Computed properties of RbScSiO4 (P63)

This crystal was modelled from KAlSiO4 (P63) by replacing K by Rb, then replacing Al by Sc.

Method
Structure relaxed by PBE in the program VASP. Relaxed separately: the machine-learned potential MACE-MPA-0.

Computing times, on virtual CPUs of a shared server
Method | k-points | One run
PBE (VASP) | 6×6×3 | 3.8 min on 1 CPU
MACE-MPA-0 | n/a | under 1 s on 1 CPU
One run is the wall time to compute the 14-atom cell from scratch, at fixed geometry with those k-points, plus any analysis of its bands, orbitals and charges, which differs between methods.

Structure
data_RbScSiO4
_symmetry_space_group_name_H-M 'P63'
_symmetry_Int_Tables_number 173
_cell_length_a 5.578
_cell_length_b 5.578
_cell_length_c 9.428
_cell_angle_alpha 90
_cell_angle_beta 90
_cell_angle_gamma 120
loop_
_atom_site_label
_atom_site_fract_x
_atom_site_fract_y
_atom_site_fract_z
O1 0.0364 0.6296 0.0153
O2 0.3333 0.6667 0.245
Sc1 0.3333 0.6667 0.4532
Si1 0.3333 0.6667 0.0702
Rb1 0 0 0.245

Sc has 4 O at 1.96 to 1.98 Å; Si has 4 O at 1.65 Å.

Stability
At 0 K, MACE-MPA-0 finds no imaginary vibration in a supercell of 56 atoms.

Properties
Band gap (eV): PBE gives 4.28
Formation energy (eV/atom): PBE gives −2.896, MACE-MPA-0 gives −3.047
Volume per atom (Å³): PBE gives 18.15, MACE-MPA-0 gives 18.18
Bulk modulus (GPa): MACE-MPA-0 gives 38
Harmonic-mean electron mass (m_e): PBE gives 0.518

In PBE the gap is indirect; the valence edge is mainly O p; the conduction edge is mainly O s and Rb s.